Relaxed structures: NbSiAs

Films of NbSiAs with (100) faces were cut to different thicknesses. Each has the bulk's composition, and bare surfaces. The in-plane lattice was held at the bulk's, and all atoms relaxed.

The (100) surface of NbSiAs (P4/nmm), 5.2 Å film, relaxed in r2SCAN:
9
Lattice="3.5031 0 0 0 7.9206 0 0 0 16.4755" pbc="T T F"
Si 1.752 7.793 6.513
As 0 3.202 6.573
Nb 0 5.899 6.599
Nb 1.752 2.059 8.238
As 1.752 4.832 8.238
Si 0 7.906 8.238
As 0 3.202 9.903
Nb 0 5.899 9.876
Si 1.752 7.793 9.963

The (100) surface of NbSiAs (P4/nmm), 7.0 Å film, relaxed in PBEsol:
12
Lattice="3.4747 0 0 0 7.8766 0 0 0 18.2132" pbc="T T F"
Si 1.737 7.805 6.507
As 0 3.207 6.593
Nb 0 5.877 6.627
Si 0 0.005 8.208
Nb 1.737 2.028 8.235
As 1.737 4.762 8.195
As 0 3.114 10.018
Nb 0 5.849 9.979
Si 1.737 7.872 10.005
Nb 1.737 2 11.587
As 1.737 4.67 11.621
Si 0 0.071 11.706

The (100) surface of NbSiAs (P4/nmm), 7.0 Å film, relaxed in r2SCAN:
12
Lattice="3.5031 0 0 0 7.9206 0 0 0 18.2132" pbc="T T F"
Si 1.752 7.826 6.513
As 0 3.221 6.57
Nb 0 5.908 6.615
Si 0 0.003 8.202
Nb 1.752 2.043 8.216
As 1.752 4.802 8.187
As 0 3.118 10.026
Nb 0 5.878 9.998
Si 1.752 7.917 10.011
Nb 1.752 2.013 11.598
As 1.752 4.7 11.643
Si 0 0.094 11.7

The (100) surface of NbSiAs (P4/nmm), 8.7 Å film, relaxed in r2SCAN:
15
Lattice="3.5031 0 0 0 7.9206 0 0 0 19.9509" pbc="T T F"
Si 1.752 7.833 6.488
As 0 3.207 6.568
Nb 0 5.905 6.613
Nb 1.752 2.036 8.225
As 1.752 4.816 8.178
Si 0 7.906 8.188
As 0 3.075 9.975
Nb 0 5.893 9.975
Si 1.752 7.893 9.975
Nb 1.752 2.036 11.725
As 1.752 4.816 11.773
Si 0 7.906 11.763
Nb 0 5.905 13.338
As 0 3.207 13.383
Si 1.752 7.833 13.463

The (100) surface of NbSiAs (P4/nmm), 10.4 Å film, relaxed in r2SCAN:
18
Lattice="3.5031 0 0 0 7.9206 0 0 0 21.6887" pbc="T T F"
Si 1.752 7.837 6.489
As 0 3.225 6.578
Nb 0 5.922 6.622
Si 0 0.01 8.18
Nb 1.752 2.046 8.228
As 1.752 4.815 8.182
As 0 3.09 9.978
Nb 0 5.91 9.977
Si 1.752 7.915 9.964
Si 0 0.006 11.725
Nb 1.752 2.011 11.712
As 1.752 4.831 11.71
As 0 3.105 13.507
Nb 0 5.875 13.461
Si 1.752 7.911 13.509
Nb 1.752 1.999 15.067
As 1.752 4.696 15.11
Si 0 0.084 15.2
